Relaxed structures: YCu

In YCu, every Cu atom was replaced by Mg, Zn or Au. Each began in the structure of YCu, and the atoms and the lattice relaxed within its symmetry.

YCu (Pm-3m), relaxed in rSCAN (GPAW):
{"group": "Pm-3m", "cell": {"a": 3.461}, "sites": [["Cu", "1b", 0.5, 0.5, 0.5], ["Y", "1a", 0, 0, 0]]}

YCu (Pm-3m), relaxed in BLYP (SIESTA):
{"group": "Pm-3m", "cell": {"a": 3.492}, "sites": [["Cu", "1b", 0.5, 0.5, 0.5], ["Y", "1a", 0, 0, 0]]}

YAu (Pm-3m), relaxed in rSCAN (GPAW):
{"group": "Pm-3m", "cell": {"a": 3.587}, "sites": [["Au", "1b", 0.5, 0.5, 0.5], ["Y", "1a", 0, 0, 0]]}

YAu (Pm-3m), relaxed in BLYP (SIESTA):
{"group": "Pm-3m", "cell": {"a": 3.624}, "sites": [["Au", "1b", 0.5, 0.5, 0.5], ["Y", "1a", 0, 0, 0]]}

YAu (Pm-3m), held on the lattice of YCu, relaxed in rSCAN (GPAW):
{"group": "Pm-3m", "cell": {"a": 3.461}, "sites": [["Au", "1b", 0.5, 0.5, 0.5], ["Y", "1a", 0, 0, 0]]}

YAu (Pm-3m), held on the lattice of YCu, relaxed in BLYP (SIESTA):
{"group": "Pm-3m", "cell": {"a": 3.492}, "sites": [["Au", "1b", 0.5, 0.5, 0.5], ["Y", "1a", 0, 0, 0]]}
